SrCaSn2Te3S (Pm)

SrCaSn2Te3S was modelled from SrCaSn2Te4 (P2/m) by replacing 25% of the Te by S in an ordered pattern.

Method
The geometry is from r2SCAN (our DFT code, 500 eV cutoff) under symmetry constraints. Values from the hybrid HSE06 (our DFT code) and PBEsol (our DFT code) follow a separate relaxation.

Computing times, on virtual CPUs of a shared Intel Xeon server
Method | k-points | One run
r2SCAN (our DFT code) | 4×6×4 | 2.8 min on 2 CPUs
PBEsol (our DFT code) | 4×6×4 | 2.7 min on 1 CPU
HSE06 (our DFT code) | 2×4×2 | 3.3 min on 1 CPU
One run is the wall time to compute the 8-atom cell from scratch, at fixed geometry with those k-points, plus any analysis of its bands, orbitals and charges, which differs between methods. Semilocal runs correct the energies, forces and stresses of HSE06 (our DFT code) for a coarse k-mesh, and a single run's time leaves them out.

Spin-orbit coupling is left out of the properties listed below, though the crystal holds Te. The formation energy's elemental references include the S8 molecule. The HSE06 k-mesh is coarse, which can put its gap about 0.05 eV off.

Structure
The crystal is monoclinic, Pm (No. 6), with a = 7.804 Å, b = 4.485 Å, c = 7.880 Å, β = 107.5°. Its sites are Ca 1b (0.975, 1/2, 0.478); Sr 1a (0.980, 0, 0.021); Sn 1b (0.469, 1/2, 0.975), 1a (0.537, 0, 0.476); S 1a (0.785, 0, 0.296); Te 1a (0.252, 0, 0.755), 1b (0.257, 1/2, 0.259), 1b (0.745, 1/2, 0.741).

Stability
At 0 K, r2SCAN finds no imaginary vibration at the zone centre. Its r2SCAN energy of mixing from SrCaSn2Te4 and SrCaSn2S4 in the P2/m structure is +24 meV/atom.

Properties
Band gap (eV): r2SCAN gives 1.25, HSE06 gives 1.49, PBEsol gives 0.99
Formation energy (eV/atom): r2SCAN gives −1.125, HSE06 gives −1.073, PBEsol gives −0.997
Volume per atom (Å³): r2SCAN gives 32.89, HSE06 gives 32.75, PBEsol gives 31.13
Harmonic-mean hole mass (m_e): r2SCAN gives 0.36, HSE06 gives 0.38

In r2SCAN the gap is direct; the valence edge is mainly Te p and Sn s. VdW-DF2 in the program VASP disagrees on the volume per atom, giving 36.00 Å³.